Relaxed structures: Ta5W3

In Ta5W3, every Ta atom was replaced by V or Zr. Each began in the structure of Ta5W3, and the atoms and the lattice relaxed within its symmetry.

V5W3 (P4/mmm), relaxed in PBEsol (VASP):
{"group": "P4/mmm", "cell": {"a": 3.035, "c": 12.073}, "sites": [["V", "1a", 0, 0, 0], ["V", "2g", 0, 0, 0.252], ["V", "2h", 0.5, 0.5, 0.3745], ["W", "1b", 0, 0, 0.5], ["W", "2h", 0.5, 0.5, 0.1272]]}

Zr5W3 (P4/mmm), relaxed in PBEsol (VASP):
{"group": "P4/mmm", "cell": {"a": 3.352, "c": 13.729}, "sites": [["W", "1b", 0, 0, 0.5], ["W", "2h", 0.5, 0.5, 0.1245], ["Zr", "1a", 0, 0, 0], ["Zr", "2g", 0, 0, 0.2349], ["Zr", "2h", 0.5, 0.5, 0.385]]}

Zr5W3 (P4/mmm), held on the lattice of Ta5W3, relaxed in r2SCAN (VASP):
{"group": "P4/mmm", "cell": {"a": 3.248, "c": 13.029}, "sites": [["W", "1b", 0, 0, 0.5], ["W", "2h", 0.5, 0.5, 0.1258], ["Zr", "1a", 0, 0, 0], ["Zr", "2g", 0, 0, 0.2408], ["Zr", "2h", 0.5, 0.5, 0.3815]]}

Zr5W3 (P4/mmm), held on the lattice of Ta5W3, relaxed in PBEsol (VASP):
{"group": "P4/mmm", "cell": {"a": 3.225, "c": 12.941}, "sites": [["W", "1b", 0, 0, 0.5], ["W", "2h", 0.5, 0.5, 0.1249], ["Zr", "1a", 0, 0, 0], ["Zr", "2g", 0, 0, 0.2418], ["Zr", "2h", 0.5, 0.5, 0.3807]]}
